Relaxed structures from a DFT study of interstitial C in As2Se3 (P21/c)

They can include metastable forms and reference structures, such as a clean host or a free molecule. Learned potentials proposed many of the starting structures, and made any amorphous part.

A periodic cell (As24CSe36), relaxed in r2SCAN+rVV10:
61
Lattice="0 9.9959 0 0.1042 0 12.0943 12.9675 0 0.0064" pbc="T T T"
As 8.112 6.767 0.036
As 3.813 6.744 0.139
As 12.408 6.736 0.128
Se 8.764 8.812 1.117
Se 0.148 8.776 1.163
Se 4.441 8.805 1.176
Se 1.947 2.017 1.49
Se 6.283 2.032 1.547
Se 10.61 2.004 1.476
Se 6.611 5.945 1.799
Se 10.881 5.911 1.847
Se 2.312 5.888 1.863
As 1.697 8.001 2.848
As 10.302 8.04 2.819
As 6.068 8.074 2.819
As 0.527 3.027 3.195
As 9.214 3.04 3.194
As 4.904 3.085 3.254
Se 8.621 0.924 4.209
Se 12.865 0.901 4.163
Se 4.358 0.951 4.238
Se 0.255 6.987 4.539
Se 4.758 7.093 4.618
Se 8.926 7.082 4.595
Se 2.076 3.756 4.903
Se 10.763 3.813 4.886
Se 6.601 3.871 4.853
As 2.689 1.653 5.871
As 11.394 1.745 5.92
As 7.17 1.803 5.959
As 1.655 8.192 6.156
As 10.414 8.278 6.168
As 6.06 8.443 6.192
Se 2.197 6.144 7.245
Se 11.046 6.202 7.198
Se 5.824 5.399 7.291
C 6.677 6.958 7.31
Se 4.065 2.758 7.544
Se 12.822 2.925 7.542
Se 8.586 2.99 7.566
Se 0.18 9.098 7.89
Se 4.419 9.061 7.895
Se 9.001 9.19 7.913
As 8.082 7.051 8.632
As 3.807 6.934 8.864
As 12.571 6.974 8.903
As 2.703 1.844 9.334
As 11.39 1.944 9.264
As 7.109 2.009 9.256
Se 2.165 4.016 10.242
Se 10.826 4.077 10.25
Se 6.481 4.101 10.321
Se 6.812 7.997 10.521
Se 2.471 7.953 10.639
Se 11.134 7.975 10.621
Se 8.625 1.2 10.948
Se 4.352 1.157 10.965
Se 12.934 1.168 10.96
As 0.641 3.228 11.975
As 4.987 3.221 12.011
As 9.316 3.252 11.978

A periodic cell (As24CSe36, charge +2), relaxed in HSE06:
61
Lattice="0 9.9959 0 0.1042 0 12.0943 12.9675 0 0.0064" pbc="T T T"
As 3.809 6.761 0.137
As 12.474 6.663 0.151
As 8.158 6.76 0.22
Se 0.027 8.756 1.171
Se 4.402 8.822 1.185
Se 8.865 8.778 1.311
Se 1.981 1.954 1.492
Se 6.303 2.054 1.504
Se 10.568 2.051 1.498
Se 2.279 5.931 1.821
Se 10.987 5.85 1.886
Se 6.58 5.974 1.877
As 1.684 8.037 2.784
As 10.517 7.994 2.849
As 5.939 8.068 2.864
As 0.604 2.995 3.191
As 4.892 3.043 3.212
As 9.199 3.066 3.209
Se 4.32 0.945 4.222
Se 12.909 0.94 4.26
Se 8.657 0.989 4.269
Se 0.323 6.928 4.477
Se 9.174 6.638 4.622
Se 4.569 7.074 4.61
Se 10.853 3.888 4.771
Se 2.138 3.781 4.871
Se 6.433 3.822 4.894
As 2.807 1.762 5.931
As 7.071 1.783 5.93
As 11.435 1.906 5.931
C 10.224 7.008 6.092
As 1.587 8.109 6.133
As 5.957 8.273 6.208
As 10.551 8.898 6.294
Se 10.572 5.735 7.336
Se 2.207 6.161 7.293
Se 6.716 6.265 7.255
Se 4.186 2.966 7.539
Se 8.466 2.939 7.552
Se 12.849 3.011 7.56
Se 12.614 8.777 7.697
Se 4.423 9.06 7.895
Se 8.931 9.209 8.042
As 12.256 6.7 8.916
As 3.85 6.958 8.89
As 8.263 7.033 8.922
As 2.832 1.938 9.263
As 7.094 1.957 9.295
As 11.434 1.996 9.269
Se 2.209 4.014 10.285
Se 6.538 4.064 10.28
Se 10.882 4.076 10.322
Se 2.496 7.935 10.634
Se 11.089 7.828 10.67
Se 6.909 7.99 10.688
Se 12.976 1.145 10.902
Se 4.403 1.19 10.925
Se 8.691 1.211 10.951
As 0.701 3.148 11.976
As 5.016 3.231 11.981
As 9.285 3.253 11.99

A periodic cell (As24CSe36, charge +1, net moment 1 μB), relaxed in HSE06:
61
Lattice="0 9.9959 0 0.1042 0 12.0943 12.9675 0 0.0064" pbc="T T T"
As 12.495 6.67 0.106
As 3.846 6.755 0.132
As 8.095 6.773 0.218
Se 0.114 8.739 1.132
Se 4.393 8.806 1.217
Se 8.835 8.757 1.329
Se 1.981 1.961 1.49
Se 6.31 2.059 1.508
Se 10.585 2.053 1.495
Se 11.014 5.829 1.825
Se 2.318 5.901 1.812
Se 6.556 5.961 1.906
As 1.714 7.999 2.78
As 10.461 7.905 2.878
As 5.954 8.063 2.889
As 0.6 2.996 3.192
As 4.896 3.04 3.219
As 9.234 3.098 3.205
Se 4.327 0.935 4.219
Se 12.904 0.934 4.238
Se 8.673 1.006 4.245
Se 0.315 6.915 4.458
Se 9.089 6.728 4.582
Se 4.601 7.069 4.643
Se 10.864 3.915 4.772
Se 2.14 3.772 4.874
Se 6.431 3.823 4.903
As 2.803 1.743 5.925
As 7.096 1.778 5.918
As 11.436 1.915 5.908
C 10.243 7.079 6.036
As 1.542 8.122 6.114
As 6 8.264 6.232
As 10.44 8.922 6.323
Se 2.193 6.189 7.29
Se 6.731 6.261 7.292
Se 10.513 5.802 7.356
Se 4.183 2.945 7.535
Se 8.48 2.931 7.552
Se 12.881 2.967 7.55
Se 12.575 8.796 7.669
Se 4.445 9.066 7.896
Se 8.891 9.222 8.167
As 12.223 6.714 8.86
As 3.857 6.965 8.878
As 8.254 7.03 8.994
As 2.834 1.924 9.268
As 7.115 1.943 9.296
As 11.455 1.976 9.253
Se 2.214 4.006 10.277
Se 6.539 4.05 10.282
Se 10.904 4.062 10.303
Se 2.526 7.934 10.638
Se 11.097 7.844 10.66
Se 6.817 7.997 10.728
Se 12.987 1.136 10.905
Se 4.407 1.178 10.93
Se 8.706 1.224 10.964
As 0.701 3.149 11.969
As 5.019 3.224 11.981
As 9.319 3.27 11.987

A periodic cell (As24CSe36), relaxed in HSE06:
61
Lattice="0 9.9959 0 0.1042 0 12.0943 12.9675 0 0.0064" pbc="T T T"
As 12.435 6.772 0.044
As 3.763 6.742 0.126
As 8.137 6.752 0.154
Se 0.115 8.802 1.112
Se 4.46 8.768 1.166
Se 8.753 8.8 1.192
Se 1.955 2.03 1.476
Se 6.246 2.041 1.496
Se 10.592 2.057 1.553
Se 2.229 5.94 1.827
Se 6.619 5.915 1.85
Se 10.93 5.977 1.789
As 1.652 8.049 2.804
As 6.004 8.007 2.843
As 10.384 8.08 2.814
As 0.577 3.048 3.196
As 4.851 3.036 3.208
As 9.245 3.095 3.275
Se 4.221 0.929 4.169
Se 8.692 0.98 4.248
Se 12.956 0.951 4.218
Se 4.59 7.007 4.541
Se 0.298 7.106 4.583
Se 9.097 7.107 4.614
Se 6.404 3.748 4.901
Se 2.12 3.808 4.88
Se 10.925 3.86 4.868
As 7.024 1.664 5.867
As 2.748 1.753 5.909
As 11.503 1.808 5.957
As 5.968 8.189 6.167
As 1.769 8.268 6.165
As 10.37 8.433 6.203
Se 2.394 6.206 7.193
Se 6.511 6.153 7.247
Se 10.132 5.408 7.292
C 10.983 6.955 7.315
Se 4.162 2.901 7.538
Se 8.38 2.748 7.552
Se 12.9 2.969 7.574
Se 8.727 9.036 7.889
Se 4.487 9.071 7.883
Se 0.349 9.158 7.897
As 12.392 7.045 8.623
As 8.122 6.927 8.851
As 3.914 6.967 8.89
As 7.037 1.838 9.344
As 2.754 1.934 9.266
As 11.446 2.008 9.269
Se 2.191 4.048 10.25
Se 6.493 3.987 10.254
Se 10.819 4.073 10.343
Se 11.155 7.977 10.52
Se 6.816 7.922 10.638
Se 2.503 7.953 10.612
Se 12.965 1.207 10.945
Se 4.293 1.173 10.955
Se 8.681 1.159 10.965
As 0.68 3.245 11.966
As 4.963 3.222 11.97
As 9.309 3.211 12.006

A periodic cell (As24CSe36, charge -1, net moment 1 μB), relaxed in HSE06:
61
Lattice="0 9.9959 0 0.1042 0 12.0943 12.9675 0 0.0064" pbc="T T T"
As 8.205 6.72 0.14
As 12.5 6.709 0.148
As 3.838 6.769 0.089
Se 4.475 8.808 1.114
Se 0.176 8.759 1.156
Se 8.861 8.758 1.183
Se 1.843 2.003 1.455
Se 10.486 2.042 1.45
Se 6.19 2.086 1.468
Se 2.34 5.916 1.793
Se 6.597 5.957 1.786
Se 10.991 5.907 1.862
As 1.77 8.005 2.814
As 5.983 8.026 2.84
As 10.38 7.985 2.899
As 9.134 3.131 3.144
As 0.438 2.998 3.166
As 4.784 3.085 3.171
Se 12.792 0.898 4.154
Se 4.258 0.972 4.184
Se 8.521 1.067 4.181
Se 0.381 7.008 4.534
Se 4.573 7.037 4.485
Se 8.984 6.97 4.577
Se 1.985 3.768 4.845
Se 10.722 3.822 4.822
Se 6.325 3.964 4.793
As 11.263 1.731 5.846
As 2.693 1.732 5.86
As 7.024 1.955 5.858
As 1.768 8.189 6.16
As 6.058 8.384 6.276
As 10.344 7.999 6.415
Se 11.318 5.951 7.195
Se 2.438 6.151 7.192
Se 6.626 6.273 7.185
Se 12.737 2.791 7.486
Se 4.039 2.942 7.493
Se 8.372 3.157 7.502
Se 8.049 9.664 7.541
C 9.066 8.179 7.81
Se 0.273 8.972 7.902
Se 4.394 9.131 7.893
As 8.369 6.706 8.833
As 12.739 6.845 8.902
As 3.954 7.001 8.869
As 11.339 1.845 9.218
As 2.708 1.912 9.238
As 6.994 2.072 9.202
Se 2.079 4.005 10.222
Se 10.782 3.964 10.189
Se 6.435 4.152 10.296
Se 7.081 7.892 10.51
Se 11.23 7.814 10.556
Se 2.521 7.947 10.588
Se 12.907 1.112 10.895
Se 4.317 1.207 10.881
Se 8.525 1.193 10.854
As 0.558 3.168 11.916
As 9.237 3.216 11.894
As 4.909 3.26 11.937

A periodic cell (As24CSe36, charge -2), relaxed in HSE06:
61
Lattice="0 9.9959 0 0.1042 0 12.0943 12.9675 0 0.0064" pbc="T T T"
As 3.804 6.745 0.032
As 8.17 6.717 0.148
As 12.483 6.733 0.142
Se 4.431 8.758 1.091
Se 0.217 8.734 1.184
Se 8.798 8.751 1.207
Se 1.852 1.995 1.453
Se 6.195 2.097 1.481
Se 10.48 2.051 1.456
Se 2.264 5.824 1.663
Se 6.543 5.886 1.73
Se 10.97 5.915 1.852
As 1.856 7.888 2.803
As 5.829 7.877 2.896
As 10.323 7.971 2.918
As 0.454 2.995 3.168
As 4.782 3.116 3.179
As 9.139 3.151 3.156
Se 12.797 0.897 4.155
Se 4.28 0.982 4.183
Se 8.526 1.082 4.19
Se 4.358 6.806 4.353
Se 0.399 6.976 4.52
Se 8.942 6.964 4.576
Se 2.002 3.756 4.849
Se 10.738 3.834 4.827
Se 6.303 3.992 4.82
As 11.278 1.741 5.847
As 2.708 1.712 5.856
As 7.034 1.974 5.867
As 1.814 8.15 6.125
As 6.184 8.494 6.336
As 10.319 8.069 6.48
Se 11.307 6.008 7.212
Se 2.453 6.14 7.212
Se 6.663 6.363 7.188
Se 12.748 2.802 7.489
Se 4.047 2.927 7.494
Se 8.379 3.181 7.504
Se 7.998 9.672 7.569
C 9.171 8.27 7.933
Se 0.313 8.976 7.864
Se 4.397 9.179 7.89
As 8.437 6.777 8.845
As 12.739 6.883 8.917
As 3.985 7.042 8.851
As 11.349 1.847 9.22
As 2.735 1.885 9.244
As 7.005 2.08 9.197
Se 2.089 3.986 10.217
Se 10.789 3.967 10.187
Se 6.463 4.169 10.3
Se 7.07 7.895 10.511
Se 2.51 7.965 10.544
Se 11.227 7.86 10.558
Se 12.904 1.099 10.902
Se 4.357 1.218 10.887
Se 8.532 1.192 10.85
As 0.567 3.161 11.913
As 9.238 3.22 11.888
As 4.936 3.281 11.94

A periodic cell (As24CSe36, charge +4), relaxed in HSE06:
61
Lattice="0 9.9959 0 0.1042 0 12.0943 12.9675 0 0.0064" pbc="T T T"
As 8.106 6.734 0.191
As 3.762 6.966 0.164
As 12.498 6.759 0.296
Se 8.725 8.825 1.14
Se 0.165 8.898 1.137
Se 4.507 9.033 1.253
Se 6.351 2.043 1.367
Se 10.489 2.067 1.39
Se 2.226 1.291 1.567
Se 6.522 5.988 1.882
Se 10.896 5.995 1.926
Se 2.456 6.267 2.031
C 3.097 9.753 2.475
As 10.276 8.122 2.842
As 1.667 8.317 2.94
As 0.688 2.538 3.03
As 4.717 2.684 3.042
As 6.134 8.039 3.009
As 9.264 3.176 3.163
Se 4.122 0.492 4.027
Se 8.735 1.044 4.139
Se 12.911 0.676 4.313
Se 11.121 3.823 4.589
Se 4.622 7.069 4.595
Se 8.887 7.144 4.597
Se 2.049 3.725 4.652
Se 6.062 3.509 4.843
Se 12.85 6.95 5.238
As 11.375 1.819 5.814
As 7.179 1.665 5.869
As 2.218 1.979 6.186
As 5.969 8.273 6.248
As 10.177 8.454 6.175
As 1.641 8.283 6.333
Se 11.348 6.45 7.015
Se 6.532 6.167 7.194
Se 2.358 6.215 7.279
Se 8.466 3.039 7.396
Se 12.887 2.982 7.412
Se 3.837 3.041 7.55
Se 4.425 9.086 7.915
Se 8.738 8.977 7.997
Se 0.361 9.227 8.144
As 8.113 6.83 8.872
As 3.92 6.983 8.941
As 11.45 1.851 9.117
As 7.126 2.01 9.138
As 12.811 7.109 9.057
As 2.597 2.001 9.369
Se 11.078 4.037 10.211
Se 6.556 4.092 10.181
Se 1.984 4.139 10.303
Se 6.834 7.867 10.628
Se 2.45 8.037 10.626
Se 8.771 1.219 10.735
Se 11.237 7.899 10.694
Se 4.37 1.272 10.797
Se 12.873 1.208 10.931
As 0.106 3.493 11.646
As 9.261 3.226 11.867
As 5.056 3.263 11.892

A periodic cell (As24CSe36, charge +3, net moment 1 μB), relaxed in HSE06:
61
Lattice="0 9.9959 0 0.1042 0 12.0943 12.9675 0 0.0064" pbc="T T T"
As 12.385 6.568 0.057
As 8.127 6.855 0.077
As 4.199 6.252 0.421
Se 3.904 8.661 0.564
Se 0.678 8.575 0.995
Se 8.716 8.9 1.117
Se 1.94 2.012 1.511
Se 6.252 1.982 1.511
Se 10.557 2.034 1.482
Se 6.332 6.044 1.714
Se 10.969 6.043 1.894
Se 2.638 5.64 2.14
As 10.154 8.13 2.858
As 2.133 7.823 2.959
As 0.553 3.019 3.234
As 4.845 2.976 3.235
As 9.137 3.01 3.181
As 6.528 7.997 3.212
Se 12.89 0.943 4.249
Se 4.286 0.902 4.285
Se 8.582 0.946 4.268
Se 8.5 6.982 4.25
Se 0.426 7.029 4.476
Se 4.849 7.127 4.717
Se 10.709 3.832 4.807
Se 2.112 3.79 4.901
Se 6.388 3.833 4.878
As 11.386 1.847 5.923
As 2.768 1.777 5.968
As 7.072 1.837 5.956
As 1.605 8.287 6.17
As 6.071 8.432 6.397
As 10.49 8.41 6.392
Se 10.738 6.145 7.144
Se 2.35 6.32 7.277
Se 6.574 6.323 7.355
Se 12.778 3.047 7.525
Se 4.129 3.052 7.535
Se 8.468 3.06 7.533
Se 12.645 8.932 7.676
Se 4.429 9.271 7.932
Se 8.932 9.13 8.059
As 12.342 6.764 8.83
As 8.282 6.962 8.923
As 3.786 7.223 8.994
As 11.398 2.049 9.255
As 2.733 2.099 9.26
As 7.095 2.063 9.258
Se 1.917 8.425 10.118
Se 6.504 4.131 10.321
Se 10.86 4.133 10.302
Se 2.166 4.154 10.351
Se 11.11 7.852 10.643
Se 6.876 8.024 10.599
Se 12.933 1.242 10.93
Se 4.322 1.268 10.87
Se 8.677 1.286 10.9
C 2.29 8.463 11.937
As 0.658 3.235 12.018
As 5.018 3.221 12.008
As 9.301 3.286 11.995

A periodic cell (As24CSe36, charge +2), relaxed in DD-RSH-CAM:
61
Lattice="0 9.9959 0 0.1042 0 12.0943 12.9675 0 0.0064" pbc="T T T"
As 3.81 6.763 0.139
As 12.474 6.665 0.153
As 8.159 6.763 0.223
Se 0.027 8.757 1.172
Se 4.401 8.824 1.187
Se 8.864 8.78 1.315
Se 1.98 1.953 1.491
Se 10.567 2.049 1.496
Se 6.302 2.052 1.504
Se 2.28 5.933 1.822
Se 10.988 5.851 1.888
Se 6.581 5.976 1.878
As 1.683 8.037 2.784
As 10.517 7.994 2.852
As 5.937 8.068 2.865
As 0.604 2.995 3.191
As 4.894 3.044 3.212
As 9.201 3.066 3.208
Se 4.321 0.947 4.222
Se 12.91 0.941 4.26
Se 8.658 0.991 4.27
Se 0.322 6.926 4.475
Se 9.176 6.638 4.626
Se 4.57 7.072 4.611
Se 10.852 3.887 4.771
Se 2.137 3.782 4.87
Se 6.433 3.824 4.893
As 2.807 1.764 5.93
As 7.072 1.786 5.93
As 11.435 1.906 5.93
C 10.225 7.01 6.093
As 1.585 8.107 6.133
As 5.957 8.27 6.209
As 10.55 8.899 6.292
Se 10.571 5.737 7.334
Se 2.206 6.16 7.295
Se 6.717 6.263 7.257
Se 4.185 2.968 7.539
Se 8.466 2.941 7.552
Se 12.848 3.011 7.558
Se 12.612 8.774 7.695
Se 4.423 9.059 7.894
Se 8.931 9.209 8.041
As 12.253 6.698 8.916
As 3.848 6.958 8.89
As 8.264 7.032 8.923
As 2.833 1.938 9.263
As 7.096 1.956 9.294
As 11.435 1.995 9.268
Se 2.209 4.012 10.284
Se 6.538 4.062 10.28
Se 10.882 4.074 10.319
Se 2.498 7.936 10.636
Se 11.089 7.828 10.67
Se 6.911 7.991 10.689
Se 12.975 1.144 10.902
Se 4.404 1.188 10.923
Se 8.692 1.209 10.949
As 0.701 3.146 11.976
As 5.016 3.228 11.98
As 9.285 3.251 11.988

A periodic cell (As24CSe36, charge +1, net moment 1 μB), relaxed in DD-RSH-CAM:
61
Lattice="0 9.9959 0 0.1042 0 12.0943 12.9675 0 0.0064" pbc="T T T"
As 12.493 6.672 0.107
As 3.848 6.757 0.134
As 8.096 6.777 0.22
Se 0.113 8.74 1.134
Se 4.392 8.807 1.219
Se 8.835 8.76 1.335
Se 1.979 1.959 1.49
Se 6.309 2.058 1.508
Se 10.584 2.052 1.494
Se 11.015 5.83 1.827
Se 2.319 5.903 1.812
Se 6.558 5.963 1.907
As 1.713 7.999 2.78
As 10.46 7.903 2.881
As 5.952 8.065 2.891
As 0.6 2.996 3.192
As 4.897 3.041 3.218
As 9.236 3.098 3.204
Se 4.328 0.937 4.219
Se 12.903 0.935 4.238
Se 8.674 1.009 4.247
Se 0.316 6.914 4.456
Se 9.088 6.728 4.586
Se 4.602 7.066 4.644
Se 10.864 3.916 4.771
Se 2.14 3.773 4.873
Se 6.43 3.825 4.901
As 2.803 1.745 5.924
As 7.096 1.782 5.917
As 11.435 1.917 5.907
C 10.247 7.081 6.034
As 1.542 8.119 6.114
As 6 8.261 6.234
As 10.439 8.924 6.323
Se 2.192 6.188 7.292
Se 6.732 6.259 7.294
Se 10.512 5.803 7.354
Se 4.182 2.947 7.535
Se 12.88 2.966 7.549
Se 8.479 2.933 7.552
Se 12.573 8.792 7.667
Se 4.444 9.065 7.895
Se 8.893 9.219 8.165
As 12.217 6.712 8.86
As 3.855 6.965 8.879
As 8.255 7.026 8.995
As 2.835 1.923 9.268
As 7.116 1.942 9.295
As 11.457 1.975 9.252
Se 2.213 4.005 10.277
Se 6.54 4.047 10.282
Se 10.903 4.06 10.301
Se 2.527 7.935 10.64
Se 11.097 7.847 10.661
Se 6.82 7.999 10.727
Se 12.986 1.135 10.905
Se 4.409 1.177 10.928
Se 8.707 1.222 10.963
As 0.7 3.147 11.968
As 5.019 3.222 11.98
As 9.319 3.268 11.986

A periodic cell (As24CSe36), relaxed in DD-RSH-CAM:
61
Lattice="0 9.9959 0 0.1042 0 12.0943 12.9675 0 0.0064" pbc="T T T"
As 12.435 6.773 0.044
As 3.763 6.744 0.127
As 8.137 6.754 0.155
Se 0.114 8.803 1.113
Se 4.46 8.769 1.167
Se 8.753 8.801 1.194
Se 1.953 2.028 1.476
Se 6.244 2.039 1.495
Se 10.591 2.054 1.552
Se 2.229 5.942 1.827
Se 10.93 5.978 1.789
Se 6.62 5.917 1.85
As 6.003 8.007 2.843
As 1.651 8.05 2.805
As 10.383 8.08 2.815
As 0.577 3.048 3.196
As 4.852 3.036 3.207
As 9.247 3.094 3.273
Se 4.222 0.931 4.169
Se 8.693 0.981 4.249
Se 12.956 0.952 4.217
Se 4.592 7.005 4.543
Se 0.299 7.105 4.583
Se 9.1 7.104 4.616
Se 2.121 3.809 4.878
Se 6.404 3.75 4.899
Se 10.925 3.86 4.867
As 7.025 1.668 5.867
As 2.748 1.755 5.908
As 11.502 1.809 5.955
As 5.968 8.187 6.168
As 1.769 8.265 6.166
As 10.37 8.432 6.203
Se 2.394 6.204 7.195
Se 6.51 6.151 7.248
Se 10.133 5.412 7.294
C 10.982 6.958 7.315
Se 4.161 2.903 7.537
Se 8.381 2.752 7.552
Se 12.899 2.969 7.573
Se 8.728 9.033 7.891
Se 4.487 9.069 7.883
Se 0.348 9.156 7.896
As 12.389 7.046 8.623
As 8.121 6.925 8.851
As 3.913 6.967 8.89
As 7.04 1.838 9.342
As 2.756 1.933 9.265
As 11.446 2.007 9.269
Se 2.191 4.046 10.25
Se 6.492 3.985 10.253
Se 10.817 4.071 10.341
Se 11.156 7.98 10.521
Se 6.817 7.923 10.638
Se 2.504 7.954 10.612
Se 12.965 1.206 10.944
Se 4.295 1.172 10.953
Se 8.681 1.158 10.965
As 0.68 3.243 11.965
As 4.963 3.22 11.969
As 9.309 3.208 12.005

A periodic cell (As24CSe36, charge -1, net moment 1 μB), relaxed in DD-RSH-CAM:
61
Lattice="0 9.9959 0 0.1042 0 12.0943 12.9675 0 0.0064" pbc="T T T"
As 8.206 6.722 0.142
As 12.5 6.712 0.15
As 3.838 6.771 0.09
Se 4.474 8.809 1.117
Se 0.176 8.76 1.158
Se 8.861 8.759 1.186
Se 10.484 2.042 1.45
Se 1.842 2.002 1.454
Se 6.189 2.085 1.467
Se 2.34 5.917 1.793
Se 6.598 5.96 1.787
Se 10.992 5.909 1.863
As 1.769 8.005 2.816
As 5.979 8.026 2.844
As 10.381 7.987 2.9
As 9.135 3.132 3.144
As 0.439 2.999 3.166
As 4.786 3.086 3.171
Se 12.791 0.9 4.153
Se 4.258 0.973 4.184
Se 8.523 1.068 4.182
Se 0.382 7.007 4.535
Se 4.572 7.031 4.488
Se 8.986 6.97 4.578
Se 1.985 3.769 4.844
Se 10.723 3.824 4.82
Se 6.325 3.962 4.794
As 11.262 1.733 5.844
As 2.693 1.734 5.859
As 7.027 1.954 5.858
As 1.769 8.187 6.162
As 6.059 8.389 6.274
As 10.342 7.998 6.415
Se 11.314 5.951 7.197
Se 2.437 6.15 7.194
Se 6.628 6.277 7.182
Se 12.735 2.792 7.485
Se 4.038 2.943 7.493
Se 8.371 3.156 7.502
Se 8.047 9.662 7.54
C 9.065 8.178 7.81
Se 0.273 8.97 7.902
Se 4.394 9.131 7.892
As 8.365 6.705 8.832
As 12.738 6.845 8.902
As 3.954 7.001 8.869
As 11.34 1.845 9.218
As 2.709 1.911 9.237
As 6.997 2.069 9.202
Se 2.079 4.003 10.222
Se 10.781 3.962 10.189
Se 6.437 4.149 10.295
Se 7.083 7.893 10.51
Se 11.231 7.815 10.556
Se 2.523 7.948 10.587
Se 12.908 1.111 10.893
Se 4.317 1.206 10.88
Se 8.526 1.192 10.853
As 0.558 3.166 11.915
As 9.236 3.214 11.893
As 4.91 3.258 11.934

A periodic cell (As24CSe36, charge -2), relaxed in DD-RSH-CAM:
61
Lattice="0 9.9959 0 0.1042 0 12.0943 12.9675 0 0.0064" pbc="T T T"
As 3.804 6.748 0.033
As 8.17 6.72 0.149
As 12.484 6.735 0.143
Se 4.429 8.759 1.094
Se 0.218 8.735 1.186
Se 8.798 8.752 1.208
Se 1.851 1.994 1.453
Se 6.194 2.096 1.48
Se 10.478 2.05 1.456
Se 2.265 5.827 1.664
Se 6.544 5.889 1.731
Se 10.971 5.917 1.852
As 1.854 7.889 2.805
As 5.827 7.877 2.897
As 10.323 7.972 2.918
As 0.455 2.995 3.168
As 4.784 3.116 3.179
As 9.14 3.152 3.156
Se 12.796 0.899 4.154
Se 4.28 0.983 4.183
Se 8.528 1.083 4.19
Se 4.361 6.803 4.355
Se 0.399 6.974 4.521
Se 8.945 6.96 4.575
Se 2.002 3.757 4.848
Se 10.738 3.835 4.825
Se 6.305 3.99 4.821
As 11.278 1.742 5.846
As 2.707 1.714 5.855
As 7.036 1.973 5.867
As 1.814 8.148 6.126
As 6.181 8.497 6.335
As 10.315 8.068 6.48
Se 11.303 6.01 7.215
Se 2.453 6.14 7.213
Se 6.66 6.365 7.188
Se 12.746 2.804 7.488
Se 4.046 2.927 7.494
Se 8.378 3.179 7.505
Se 7.998 9.669 7.567
C 9.173 8.273 7.936
Se 0.313 8.975 7.864
Se 4.395 9.178 7.889
As 8.433 6.779 8.842
As 12.739 6.884 8.917
As 3.985 7.042 8.851
As 11.351 1.847 9.219
As 2.736 1.885 9.243
As 7.006 2.076 9.197
Se 2.088 3.983 10.217
Se 10.788 3.965 10.187
Se 6.465 4.165 10.3
Se 7.072 7.899 10.511
Se 2.511 7.967 10.544
Se 11.229 7.861 10.559
Se 8.533 1.189 10.85
Se 12.905 1.097 10.901
Se 4.358 1.218 10.885
As 0.567 3.159 11.912
As 9.237 3.217 11.887
As 4.937 3.279 11.938

A periodic cell (As24CSe36, charge +4), relaxed in DD-RSH-CAM:
61
Lattice="0 9.9959 0 0.1042 0 12.0943 12.9675 0 0.0064" pbc="T T T"
As 8.106 6.735 0.193
As 3.762 6.966 0.165
As 12.496 6.76 0.296
Se 8.724 8.826 1.14
Se 0.165 8.898 1.139
Se 4.503 9.032 1.255
Se 6.35 2.041 1.368
Se 10.49 2.067 1.386
Se 2.223 1.287 1.57
Se 6.523 5.989 1.883
Se 10.896 5.998 1.927
Se 2.456 6.268 2.033
C 3.094 9.751 2.477
As 10.275 8.124 2.843
As 1.665 8.315 2.942
As 0.687 2.538 3.03
As 4.715 2.682 3.041
As 6.132 8.041 3.009
As 9.268 3.177 3.159
Se 4.12 0.49 4.026
Se 8.737 1.047 4.139
Se 12.912 0.677 4.314
Se 2.05 3.726 4.65
Se 11.125 3.822 4.585
Se 4.621 7.07 4.596
Se 8.889 7.145 4.597
Se 6.057 3.507 4.843
Se 12.853 6.954 5.237
As 11.373 1.82 5.814
As 7.18 1.666 5.868
As 2.219 1.981 6.185
As 5.968 8.273 6.249
As 10.179 8.455 6.176
As 1.643 8.285 6.334
Se 11.351 6.451 7.012
Se 6.529 6.165 7.194
Se 2.358 6.215 7.279
Se 8.466 3.042 7.396
Se 12.883 2.983 7.412
Se 3.839 3.043 7.548
Se 4.427 9.084 7.917
Se 8.739 8.974 7.998
Se 0.364 9.226 8.147
As 8.111 6.827 8.872
As 3.919 6.98 8.941
As 11.45 1.849 9.118
As 7.127 2.01 9.137
As 12.81 7.107 9.057
As 2.598 2.003 9.367
Se 11.075 4.036 10.21
Se 6.556 4.09 10.18
Se 1.986 4.139 10.304
Se 6.834 7.866 10.628
Se 2.452 8.037 10.627
Se 8.772 1.218 10.733
Se 11.237 7.899 10.693
Se 4.37 1.271 10.796
Se 12.877 1.208 10.93
As 0.106 3.492 11.646
As 9.26 3.225 11.865
As 5.056 3.26 11.891

A periodic cell (As24CSe36, charge +3, net moment 1 μB), relaxed in DD-RSH-CAM:
61
Lattice="0 9.9959 0 0.1042 0 12.0943 12.9675 0 0.0064" pbc="T T T"
As 12.386 6.57 0.058
As 8.126 6.858 0.078
As 4.199 6.251 0.421
Se 3.901 8.659 0.563
Se 0.68 8.576 0.994
Se 8.715 8.901 1.12
Se 1.938 2.009 1.51
Se 6.251 1.98 1.511
Se 10.556 2.031 1.482
Se 6.332 6.047 1.714
Se 10.973 6.047 1.897
Se 2.64 5.639 2.14
As 10.155 8.133 2.861
As 2.132 7.821 2.958
As 0.554 3.019 3.233
As 4.845 2.976 3.234
As 9.139 3.011 3.18
As 6.53 7.998 3.216
Se 12.889 0.944 4.249
Se 4.285 0.904 4.285
Se 8.581 0.949 4.268
Se 8.502 6.981 4.253
Se 0.425 7.029 4.473
Se 4.851 7.125 4.718
Se 10.709 3.832 4.805
Se 2.113 3.791 4.899
Se 6.388 3.834 4.877
As 11.386 1.848 5.923
As 2.768 1.779 5.968
As 7.071 1.839 5.955
As 1.604 8.284 6.168
As 6.07 8.431 6.398
As 10.489 8.406 6.394
Se 10.735 6.143 7.148
Se 2.349 6.319 7.278
Se 6.575 6.323 7.355
Se 12.777 3.049 7.525
Se 4.128 3.054 7.535
Se 8.467 3.062 7.533
Se 12.646 8.931 7.676
Se 4.428 9.269 7.933
Se 8.929 9.13 8.058
As 12.343 6.764 8.831
As 8.282 6.962 8.923
As 3.781 7.225 8.997
As 11.399 2.047 9.254
As 2.734 2.1 9.259
As 7.097 2.062 9.258
Se 1.916 8.432 10.119
Se 6.504 4.128 10.321
Se 10.86 4.13 10.301
Se 2.166 4.153 10.352
Se 11.112 7.852 10.643
Se 6.876 8.025 10.598
Se 12.934 1.241 10.929
Se 4.322 1.266 10.868
Se 8.678 1.284 10.899
C 2.289 8.464 11.937
As 0.658 3.234 12.018
As 5.019 3.218 12.007
As 9.301 3.283 11.994
